Relaxed structures: BaHfAs2O8

In BaHfAs2O8, one As atom in 6 was replaced by Ge, Sb or Bi. All runs used one cell of 36 atoms, in which the atoms and the lattice relaxed.

BaHfAs2O8 (P-3), relaxed in r2SCAN (VASP):
{"group": "P-3", "cell": {"a": 5.278, "c": 7.686}, "sites": [["As", "2d", "1/3", "2/3", 0.2592], ["Ba", "1a", 0, 0, 0], ["Hf", "1b", 0, 0, 0.5], ["O", "2d", "1/3", "2/3", 0.0426], ["O", "6g", 0.0737, 0.3336, 0.3336]]}

BaHfAs2O8 (P-3), relaxed in SG4 (VASP):
{"group": "P-3", "cell": {"a": 5.345, "c": 7.58}, "sites": [["As", "2d", "1/3", "2/3", 0.746], ["Ba", "1a", 0, 0, 0], ["Hf", "1b", 0, 0, 0.5], ["O", "2d", "1/3", "2/3", 0.9668], ["O", "6g", 0.0855, 0.3313, 0.6696]]}

Ge substituting for As in BaHfAs2O8 (P-3), 1 in 6, spin-polarized, relaxed in r2SCAN (VASP):
{"group": "R3", "cell": {"a": 9.231, "c": 22.688}, "sites": [["As", "3a", 0, 0, 0.0877], ["As", "3a", 0, 0, 0.752], ["As", "9b", 0.0031, 0.3353, 0.9141], ["Ba", "9b", 0.0057, 0.6706, 0.667], ["Ge", "3a", 0, 0, 0.4194], ["Hf", "9b", 0.0026, 0.6668, 0.1656], ["O", "3a", 0, 0, 0.0141], ["O", "3a", 0, 0, 0.3408], ["O", "3a", 0, 0, 0.6784], ["O", "9b", 0.0015, 0.326, 0.3214], ["O", "9b", 0.0543, 0.5262, 0.2241], ["O", "9b", 0.056, 0.5283, 0.8889], ["O", "9b", 0.0568, 0.53, 0.5571], ["O", "9b", 0.1872, 0.7218, 0.1082], ["O", "9b", 0.194, 0.1376, 0.777], ["O", "9b", 0.1969, 0.1313, 0.1124]]}

Ge substituting for As in BaHfAs2O8 (P-3), 1 in 6, spin-polarized, relaxed in PBEsol (VASP):
{"group": "R3", "cell": {"a": 9.291, "c": 22.415}, "sites": [["As", "3a", 0, 0, 0.4167], ["As", "3a", 0, 0, 0.7524], ["As", "9b", 0.0027, 0.3352, 0.5822], ["Ba", "9b", 0.0044, 0.6685, 0.667], ["Ge", "3a", 0, 0, 0.0849], ["Hf", "9b", 0.0005, 0.6691, 0.1655], ["O", "3a", 0, 0, 0.0057], ["O", "3a", 0, 0, 0.3418], ["O", "3a", 0, 0, 0.6774], ["O", "9b", 0.0023, 0.3212, 0.9909], ["O", "9b", 0.0495, 0.5262, 0.8928], ["O", "9b", 0.0514, 0.5269, 0.556], ["O", "9b", 0.0529, 0.5287, 0.2245], ["O", "9b", 0.1844, 0.7162, 0.7747], ["O", "9b", 0.1933, 0.7201, 0.1091], ["O", "9b", 0.1962, 0.1357, 0.7777]]}

Sb substituting for As in BaHfAs2O8 (P-3), 1 in 6, relaxed in r2SCAN (VASP):
{"group": "R3", "cell": {"a": 9.276, "c": 22.912}, "sites": [["As", "3a", 0, 0, 0.0861], ["As", "3a", 0, 0, 0.4231], ["As", "9b", 0.0022, 0.3345, 0.5811], ["Ba", "9b", 0.0169, 0.6819, 0.9994], ["Hf", "9b", 0.0052, 0.6706, 0.1672], ["O", "3a", 0, 0, 0.0134], ["O", "3a", 0, 0, 0.3503], ["O", "3a", 0, 0, 0.6671], ["O", "9b", 0.0049, 0.3453, 0.6537], ["O", "9b", 0.0524, 0.5274, 0.2235], ["O", "9b", 0.0533, 0.5248, 0.5534], ["O", "9b", 0.0538, 0.5265, 0.8918], ["O", "9b", 0.1832, 0.7319, 0.4418], ["O", "9b", 0.1917, 0.7167, 0.7776], ["O", "9b", 0.1966, 0.125, 0.448], ["Sb", "3a", 0, 0, 0.7477]]}

Sb substituting for As in BaHfAs2O8 (P-3), 1 in 6, relaxed in PBEsol (VASP):
{"group": "R3", "cell": {"a": 9.359, "c": 22.542}, "sites": [["As", "3a", 0, 0, 0.4178], ["As", "3a", 0, 0, 0.755], ["As", "9b", 0.0015, 0.3335, 0.9163], ["Ba", "9b", 0.0216, 0.6868, 0.3332], ["Hf", "9b", 0.0041, 0.6696, 0.5006], ["O", "3a", 0, 0, 0.3433], ["O", "3a", 0, 0, 0.6804], ["O", "3a", 0, 0, 0.9959], ["O", "9b", 0.0052, 0.3469, 0.9905], ["O", "9b", 0.046, 0.5252, 0.5579], ["O", "9b", 0.0462, 0.5216, 0.8876], ["O", "9b", 0.0475, 0.5254, 0.2267], ["O", "9b", 0.1792, 0.7253, 0.7735], ["O", "9b", 0.1869, 0.7096, 0.1098], ["O", "9b", 0.1956, 0.1292, 0.7804], ["Sb", "3a", 0, 0, 0.0781]]}

Bi substituting for As in BaHfAs2O8 (P-3), 1 in 6, relaxed in r2SCAN (VASP):
{"group": "R3", "cell": {"a": 9.329, "c": 22.877}, "sites": [["As", "3a", 0, 0, 0.0921], ["As", "3a", 0, 0, 0.7528], ["As", "9b", 0.0032, 0.3347, 0.2478], ["Ba", "9b", 0.0249, 0.6882, 0.6664], ["Bi", "3a", 0, 0, 0.4117], ["Hf", "9b", 0.0068, 0.6722, 0.8342], ["O", "3a", 0, 0, 0.019], ["O", "3a", 0, 0, 0.3265], ["O", "3a", 0, 0, 0.68], ["O", "9b", 0.0063, 0.3484, 0.3205], ["O", "9b", 0.049, 0.5268, 0.8909], ["O", "9b", 0.0507, 0.5221, 0.2189], ["O", "9b", 0.0513, 0.5249, 0.5595], ["O", "9b", 0.1758, 0.7388, 0.1064], ["O", "9b", 0.1893, 0.712, 0.4443], ["O", "9b", 0.1963, 0.1199, 0.117]]}

Bi substituting for As in BaHfAs2O8 (P-3), 1 in 6, relaxed in PBEsol (VASP):
{"group": "R3", "cell": {"a": 9.409, "c": 22.522}, "sites": [["As", "3a", 0, 0, 0.4178], ["As", "3a", 0, 0, 0.7575], ["As", "9b", 0, 0.3358, 0.583], ["Ba", "9b", 0.0301, 0.6927, 0.3337], ["Bi", "3a", 0, 0, 0.0755], ["Hf", "9b", 0.0053, 0.6711, 0.501], ["O", "3a", 0, 0, 0.3433], ["O", "3a", 0, 0, 0.6827], ["O", "3a", 0, 0, 0.989], ["O", "9b", 0.0061, 0.3493, 0.9905], ["O", "9b", 0.043, 0.5248, 0.5584], ["O", "9b", 0.0439, 0.5189, 0.8865], ["O", "9b", 0.0454, 0.5241, 0.2276], ["O", "9b", 0.1721, 0.7321, 0.7716], ["O", "9b", 0.1846, 0.7049, 0.1098], ["O", "9b", 0.1957, 0.1243, 0.7826]]}

Bi substituting for As in BaHfAs2O8 (P-3), 1 in 6, relaxed in SG4 (VASP):
{"group": "R3", "cell": {"a": 9.466, "c": 22.559}, "sites": [["As", "3a", 0, 0, 0.0852], ["As", "3a", 0, 0, 0.424], ["As", "9b", 0.0022, 0.3336, 0.5827], ["Ba", "9b", 0.031, 0.6959, 0.0006], ["Bi", "3a", 0, 0, 0.742], ["Hf", "9b", 0.0058, 0.671, 0.1678], ["O", "3a", 0, 0, 0.0108], ["O", "3a", 0, 0, 0.3495], ["O", "3a", 0, 0, 0.6558], ["O", "9b", 0.0079, 0.3512, 0.6567], ["O", "9b", 0.0377, 0.5212, 0.2246], ["O", "9b", 0.0386, 0.5163, 0.5529], ["O", "9b", 0.0403, 0.5217, 0.8946], ["O", "9b", 0.1693, 0.7263, 0.4381], ["O", "9b", 0.1821, 0.6993, 0.777], ["O", "9b", 0.1937, 0.1262, 0.4492]]}
